TiV2Ir (F-43m)

The starting structure is a calculated one from the Open Quantum Materials Database.

Our DFT code relaxed the cell in r2SCAN, with our DFT code's soft PAW datasets, plane waves to 500 eV, Gaussian smearing of 0.1 eV. A copy was also relaxed with PBEsol (our DFT code).

Computing times, on virtual CPUs of a shared AMD EPYC server
Method | k-points | One run
r2SCAN (our DFT code) | 12×12×12 | 32 s on 1 CPU
PBEsol (our DFT code) | 12×12×12 | 24 s on 1 CPU
rSCAN (GPAW) | 12×12×12 | not given
MS1 (VASP) | 12×12×12 | not given
HSE06 (our DFT code) | 10×10×10 | 34 s on 6 CPUs
RPA@r2SCAN (VASP) | n/a | not given
One run is the wall time to compute the 4-atom cell from scratch, at fixed geometry with those k-points, plus any analysis of its bands, orbitals and charges, which differs between methods. The RPA's time for a cell covers about twenty starts of its program, on the primitive cell and several k-meshes, which count as one run.

The plasma energy is the unscreened one, from the bands' slopes on the Fermi surface, which was sampled on a fine grid of its own, and not on the k-mesh. It is not the plasmon's energy, which is shifted by transitions between bands. Among metals that have been measured, Drude fits to optical data mostly come within 10% of such values for simple and noble metals. They are up to about 40% lower for transition metals and their compounds, and lower still for strongly correlated ones. Spin-orbit coupling can matter with Ir: in tests on metals with 5d elements, it lowered the plasma energy by 5% typically and 17% at most. The resistivity is only the part that phonons cause in a perfect, ordered crystal, by the Boltzmann equation with harmonic phonons and no thermal expansion. In tests, half of 74 compounds measured 1.1 to 2 times r2SCAN's value, or 1.2 to 2.1 times PBEsol's, in part from their defects. A quarter measured more, carbides often several times as much, and a few about a third less than was computed. Spin-orbit coupling is left out, and can matter with Ir: in tests with Ta, W, Re, Ir and Pt, leaving it out put the resistivity 4 to 36% low.

Formation energy (eV/atom): r2SCAN gives −0.544, PBEsol gives −0.499
Volume per atom (Å³): r2SCAN gives 13.89, PBEsol gives 13.62
Resistivity from phonons at 300 K (mean over directions), in μΩ cm: r2SCAN gives 11.9, PBEsol gives 9.9
Drude plasma energy (mean over directions), in eV: r2SCAN gives 4.84, PBEsol gives 5.02

It has no band gap in r2SCAN, and the states at the Fermi level are mainly V d. It has none in HSE06 either.

At 0 K, r2SCAN finds no imaginary vibration in a supercell of 256 atoms. The RPA's numerical error is about 5 meV per atom in a crystal with a clear gap and 15 in one without, or at times three times that, so it doesn't resolve smaller differences. In RPA@r2SCAN (VASP), at the r2SCAN geometry, this crystal's formation energy from the elements is −0.499 eV/atom.

The crystal is cubic (F-43m). Its primitive cell in extended XYZ format, in Å:
4
Lattice="0 3.0289 3.0289 3.0289 0 3.0289 3.0289 3.0289 0" pbc="T T T"
Ti 0 0 0
V 3.029 3.029 3.029
V 4.543 4.543 4.543
Ir 1.514 1.514 1.514